Relaxed structures: La5Cu4P4O4Cl2

One point defect at a time was put into La5Cu4P4O4Cl2: P-on-Cl antisite; Cl-on-Cu antisite. The perfect cell has 38 atoms. Its lattice was held, and the atoms relaxed.

La5Cu4P4O4Cl2 (I4/mmm), relaxed in r2SCAN:
{"group": "I4/mmm", "cell": {"a": 4.063, "c": 40.898}, "sites": [["Cl", "4e", 0, 0, 0.2728], ["Cu", "8g", 0, 0.5, 0.0611], ["La", "2a", 0, 0, 0], ["La", "4e", 0, 0, 0.1939], ["La", "4e", 0, 0, 0.3663], ["O", "8g", 0, 0.5, 0.1637], ["P", "4e", 0, 0, 0.0896], ["P", "4e", 0, 0, 0.4727]]}

La5Cu4P4O4Cl2 (I4/mmm), relaxed in PBEsol:
{"group": "I4/mmm", "cell": {"a": 4.016, "c": 40.333}, "sites": [["Cl", "4e", 0, 0, 0.2726], ["Cu", "8g", 0, 0.5, 0.0611], ["La", "2a", 0, 0, 0], ["La", "4e", 0, 0, 0.1943], ["La", "4e", 0, 0, 0.3667], ["O", "8g", 0, 0.5, 0.1637], ["P", "4e", 0, 0, 0.0904], ["P", "4e", 0, 0, 0.4724]]}

A neutral P-on-Cl antisite in La5Cu4P4O4Cl2 (I4/mmm), 38-atom cell, relaxed in r2SCAN:
38
Lattice="-4.0634 4.0634 0 -4.0634 -4.0634 0 2.0317 2.0317 20.449" pbc="T T T"
La -4.063 0 0.014
La 0 0 0.014
P -2.032 -2.032 1.124
P -2.032 2.032 1.124
Cu -4.064 -2.032 2.505
Cu -6.095 0 2.505
Cu -2.032 0 2.505
Cu -4.063 2.032 2.505
P -4.063 0 3.644
P 0 0 3.644
La -2.032 -2.032 5.501
La -2.032 2.032 5.501
O -4.063 -2.028 6.688
O -6.091 0 6.688
O -2.035 0 6.688
O -4.063 2.028 6.688
La -4.063 0 7.952
La 0 0 7.972
Cl -2.032 -2.032 9.237
Cl -2.032 2.032 9.237
Cl -4.063 0 11.13
P 0 0 11.199
La -2.032 -2.032 12.438
La -2.032 2.032 12.438
O -2.047 0 13.77
O -4.063 2.017 13.77
O 0 2.047 13.77
O -2.017 4.063 13.77
La -4.063 0 14.938
La 0 0 14.89
P -2.032 -2.032 16.835
P -2.032 2.032 16.835
Cu -2.026 0 17.969
Cu -4.063 2.038 17.969
Cu 0 2.026 17.969
Cu -2.038 4.063 17.969
P -4.063 0 19.341
P 0 0 19.342

A neutral P-on-Cl antisite in La5Cu4P4O4Cl2 (I4/mmm), 38-atom cell, relaxed in PBEsol:
38
Lattice="-4.0157 4.0157 0 -4.0157 -4.0157 0 2.0079 2.0079 20.1665" pbc="T T T"
La -4.016 0 0.01
La 0 0 0.009
P -2.008 -2.008 1.118
P -2.008 2.008 1.117
Cu -4.016 -2.008 2.47
Cu -6.024 0 2.47
Cu -2.007 0 2.47
Cu -4.015 2.008 2.47
P -4.016 0 3.632
P 0 0 3.633
La -2.008 -2.008 5.405
La -2.008 2.008 5.405
O -4.016 -2.004 6.602
O -6.02 0 6.602
O -2.012 0 6.602
O -4.016 2.004 6.602
La -4.016 0 7.857
La 0 0 7.871
Cl -2.008 -2.008 9.146
Cl -2.008 2.008 9.146
Cl -4.016 0 10.976
P 0 0 11.03
La -2.008 -2.008 12.258
La -2.008 2.008 12.258
O -2.02 0 13.574
O -4.016 1.995 13.574
O 0 2.02 13.574
O -1.995 4.016 13.574
La 0 0 14.71
La -4.016 0 14.751
P -2.008 -2.008 16.554
P -2.008 2.008 16.554
Cu -2.004 0 17.713
Cu -4.016 2.012 17.713
Cu 0 2.004 17.713
Cu -2.012 4.016 17.713
P -4.016 0 19.057
P 0 0 19.059

A neutral Cl-on-Cu antisite in La5Cu4P4O4Cl2 (I4/mmm), 38-atom cell, relaxed in r2SCAN (doubtful: the cell, or its vacuum, may be too small for this result):
38
Lattice="-4.0634 4.0634 0 -4.0634 -4.0634 0 2.0317 2.0317 20.449" pbc="T T T"
P -6.05 2.032 0.842
P -2.077 2.032 0.842
Cu -4.063 -2.032 1.763
Cu -6.095 0 2.698
Cu -2.032 0 2.698
Cl -4.063 2.032 3.588
P -4.063 -3.21 3.664
P -4.063 -0.854 3.664
La -6.09 2.032 5.716
La -2.036 2.032 5.716
O -6.095 0 6.887
O -2.032 0 6.887
O -4.063 2.032 6.921
O -4.063 -2.032 6.955
La -4.063 -0.004 8.141
La 0 0.004 8.141
Cl -6.089 2.032 9.422
Cl -2.038 2.032 9.422
Cl -4.064 -0.003 11.194
Cl 0 0.003 11.194
La -2.032 -2.032 12.507
La -2.032 2.032 12.507
O -2.032 0 13.71
O -4.063 2.032 13.708
O 0 2.032 13.709
O -2.032 4.063 13.714
La -4.062 0 14.925
La -0.002 0 14.925
P -2.032 -2.025 16.612
P -2.032 2.025 16.612
Cu -2.032 0 17.818
Cu -4.063 2.032 17.761
Cu 0 2.032 17.761
Cu -2.032 4.063 17.786
P -4.056 0 19.077
P -0.008 0 19.077
La -6.095 1.995 20.209
La -2.032 2.068 20.209

A neutral Cl-on-Cu antisite in La5Cu4P4O4Cl2 (I4/mmm), 38-atom cell, relaxed in PBEsol (doubtful: the cell, or its vacuum, may be too small for this result):
38
Lattice="-4.0157 4.0157 0 -4.0157 -4.0157 0 2.0079 2.0079 20.1665" pbc="T T T"
P -5.951 2.008 0.889
P -2.08 2.008 0.889
Cu -4.016 -2.008 1.781
Cu -6.024 0 2.538
Cu -2.008 0 2.538
Cl -4.016 2.008 3.511
P -4.016 -3.234 3.635
P -4.016 -0.782 3.635
La -6.021 2.008 5.608
La -2.011 2.008 5.608
O -4.016 -2.008 6.845
O -6.024 0 6.783
O -2.008 0 6.783
O -4.016 2.008 6.811
La -4.016 -0.003 8.031
La 0 0.003 8.031
Cl -6.018 2.008 9.294
Cl -2.013 2.008 9.294
Cl -4.016 -0.003 11.039
Cl 0 0.003 11.039
La -6.023 2.007 12.327
La -2.008 2.009 12.327
O -2.008 0 13.529
O -4.016 2.008 13.528
O 0 2.008 13.529
O -2.008 4.016 13.535
La -4.014 0 14.743
La -0.002 0 14.743
P -2.008 -2 16.367
P -2.008 2 16.367
Cu -4.016 2.008 17.531
Cu 0 2.008 17.531
Cu -2.008 4.016 17.545
Cu -2.008 0 17.581
P -4.016 0 18.838
P 0 0 18.838
La -6.024 1.981 19.944
La -2.008 2.035 19.944
